Relaxed structures: Sc2S2Se

In Sc2S2Se, every Sc atom was replaced by Ga, As or Bi. Each began in the structure of Sc2S2Se, and the atoms and the lattice relaxed within its symmetry.

Sc2S2Se (R-3m), relaxed in vdW-DF3-opt2 (Quantum ESPRESSO):
{"group": "R-3m", "cell": {"a": 3.765, "c": 26.978}, "sites": [["S", "6c", 0, 0, 0.2224], ["Sc", "6c", 0, 0, 0.4002], ["Se", "3a", 0, 0, 0]]}

Ga2S2Se (R-3m), unstable to distortion according to a learned potential, relaxed in r2SCAN+D3(BJ) (VASP):
{"group": "R-3m", "cell": {"a": 3.579, "c": 26.56}, "sites": [["Ga", "6c", 0, 0, 0.4012], ["S", "6c", 0, 0, 0.2236], ["Se", "3a", 0, 0, 0]]}

Ga2S2Se (R-3m), unstable to distortion according to a learned potential, relaxed in rev-vdW-DF2 (VASP):
{"group": "R-3m", "cell": {"a": 3.606, "c": 26.458}, "sites": [["Ga", "6c", 0, 0, 0.4023], ["S", "6c", 0, 0, 0.2216], ["Se", "3a", 0, 0, 0]]}

Ga2S2Se (R-3m), unstable to distortion according to a learned potential, relaxed in LDA (SIESTA):
{"group": "R-3m", "cell": {"a": 3.574, "c": 25.572}, "sites": [["Ga", "6c", 0, 0, 0.4034], ["S", "6c", 0, 0, 0.2188], ["Se", "3a", 0, 0, 0]]}

As2S2Se (R-3m), unstable to distortion according to a learned potential, relaxed in rev-vdW-DF2 (VASP):
{"group": "R-3m", "cell": {"a": 3.693, "c": 27.133}, "sites": [["As", "6c", 0, 0, 0.4], ["S", "6c", 0, 0, 0.217], ["Se", "3a", 0, 0, 0]]}

As2S2Se (R-3m), unstable to distortion according to a learned potential, relaxed in LDA (SIESTA):
{"group": "R-3m", "cell": {"a": 3.689, "c": 25.909}, "sites": [["As", "6c", 0, 0, 0.4027], ["S", "6c", 0, 0, 0.2117], ["Se", "3a", 0, 0, 0]]}

Bi2S2Se (R-3m), relaxed in r2SCAN+D3(BJ) (VASP):
{"group": "R-3m", "cell": {"a": 4.063, "c": 28.398}, "sites": [["Bi", "6c", 0, 0, 0.4028], ["S", "6c", 0, 0, 0.2146], ["Se", "3a", 0, 0, 0]]}

Bi2S2Se (R-3m), relaxed in vdW-DF3-opt2 (Quantum ESPRESSO):
{"group": "R-3m", "cell": {"a": 4.08, "c": 27.924}, "sites": [["Bi", "6c", 0, 0, 0.4041], ["S", "6c", 0, 0, 0.2115], ["Se", "3a", 0, 0, 0]]}

Bi2S2Se (R-3m), relaxed in LDA (SIESTA):
{"group": "R-3m", "cell": {"a": 4.062, "c": 26.877}, "sites": [["Bi", "6c", 0, 0, 0.4059], ["S", "6c", 0, 0, 0.2072], ["Se", "3a", 0, 0, 0]]}

Ga2S2Se (R-3m), held on the lattice of Sc2S2Se, relaxed in r2SCAN+D3(BJ) (VASP):
{"group": "R-3m", "cell": {"a": 3.777, "c": 27.052}, "sites": [["Ga", "6c", 0, 0, 0.3996], ["S", "6c", 0, 0, 0.2285], ["Se", "3a", 0, 0, 0]]}

Ga2S2Se (R-3m), held on the lattice of Sc2S2Se, relaxed in rev-vdW-DF2 (VASP):
{"group": "R-3m", "cell": {"a": 3.771, "c": 27.056}, "sites": [["Ga", "6c", 0, 0, 0.4004], ["S", "6c", 0, 0, 0.2263], ["Se", "3a", 0, 0, 0]]}

Ga2S2Se (R-3m), held on the lattice of Sc2S2Se, relaxed in LDA (SIESTA):
{"group": "R-3m", "cell": {"a": 3.709, "c": 26.416}, "sites": [["Ga", "6c", 0, 0, 0.4011], ["S", "6c", 0, 0, 0.2241], ["Se", "3a", 0, 0, 0]]}
